Relaxed structures: WMoTe4

The amount of P in WMoTe4 was varied, by putting it in place of one Te atom (site 4 of 4) in cells of 48, 24 and 12 atoms. In each cell the atoms and the lattice relaxed.

P substituting for Te (site 4 of 4) in WMoTe4 (P21/m), 3.12% P, relaxed in PBE+D3(BJ):
48
Lattice="-6.29 6.9405 -0.0868 -6.29 -6.9405 -0.0868 5.5343 0 13.485" pbc="T T T"
W -11.555 0.868 -0.059
W -5.269 0.868 0.045
W -5.271 -2.623 0.056
W -5.271 4.358 0.056
Te -9.088 -2.599 1.312
Te -9.09 0.868 1.303
Te -2.798 -2.606 1.399
Te -2.803 0.868 1.387
Te -5.941 -4.368 2.032
Te -5.931 -0.875 2.024
Te -5.931 2.61 2.024
Te -5.941 6.103 2.032
Te -9.228 -0.865 4.499
Te -2.938 -4.341 4.586
Te -2.881 -0.849 4.554
Te -2.881 2.584 4.554
Te -6.088 -2.658 5.179
Te -6.113 0.868 5.155
Te -6.088 4.393 5.179
P 0.126 0.868 5.873
Mo -2.281 -2.572 6.537
Mo -8.591 0.868 6.477
Mo -2.258 0.868 6.539
Mo -2.281 4.307 6.537
Mo -4.585 -4.433 6.724
Mo -4.563 -0.873 6.676
Mo -4.563 2.609 6.676
Mo 1.705 -0.772 6.811
Te -7.023 -0.863 8.001
Te -0.733 -4.342 8.088
Te -0.764 -0.871 8.101
Te -0.764 2.606 8.101
Te -3.963 -2.621 8.651
Te -3.956 0.868 8.65
Te -3.963 4.356 8.651
Te 2.371 0.868 8.845
Te -1.298 -6.073 11.291
Te -1.285 -2.603 11.302
Te -1.293 0.868 11.302
Te -1.285 4.338 11.302
Te -4.432 -0.869 11.908
Te -4.432 2.604 11.908
Te 1.846 -0.877 12.008
Te 1.846 2.612 12.008
W -1.968 -4.341 13.274
W -1.962 -0.871 13.277
W -1.962 2.606 13.277
W 4.322 -0.864 13.36

P substituting for Te (site 4 of 4) in WMoTe4 (P21/m), 6.25% P, relaxed in PBE+D3(BJ):
24
Lattice="0 -6.9351 0 6.2871 -3.4675 0.0945 -0.739 3.4675 13.3259" pbc="T T T"
W 1.011 -6.068 0.125
W 0.992 -2.601 0.157
Te 3.477 -6.068 1.472
Te 3.468 -2.601 1.488
Te 0.33 -4.358 2.125
Te 0.33 -0.843 2.125
Te 3.398 -4.349 4.602
Te 3.398 -0.853 4.602
Te 0.257 -2.601 5.228
P 0.131 0.867 5.811
Mo 4.056 -2.601 6.54
Mo 4.045 -6.068 6.598
Mo 1.725 -4.473 6.716
Mo 1.725 -0.728 6.716
Te 5.564 -7.806 8.13
Te 5.564 -4.331 8.13
Te 2.327 -2.601 8.603
Te 2.416 -6.068 8.778
Te 5.015 -6.068 11.312
Te 4.997 -2.601 11.329
Te 1.851 -4.342 11.937
Te 1.851 -0.86 11.937
W 4.325 -4.35 13.293
W 4.325 -0.851 13.293

P substituting for Te (site 4 of 4) in WMoTe4 (P21/m), 12.5% P, relaxed in PBE+D3(BJ) (doubtful):
12
Lattice="0 -3.4284 0 -6.281 0 -0.1038 0.7158 0 -13.1966" pbc="T T T"
W -4.602 -2.571 -13.125
Te -2.143 -2.571 -11.797
Te -5.283 -0.857 -11.12
Te -2.103 -0.857 -8.81
P -5.35 -2.571 -7.703
Mo -1.429 -2.571 -6.849
Mo -3.834 -0.857 -6.739
Te 0.046 -0.857 -5.265
Te -3.15 -2.571 -4.747
Te -0.566 -2.571 -2.078
Te -3.721 -0.857 -1.471
W -1.255 -0.857 -0.097
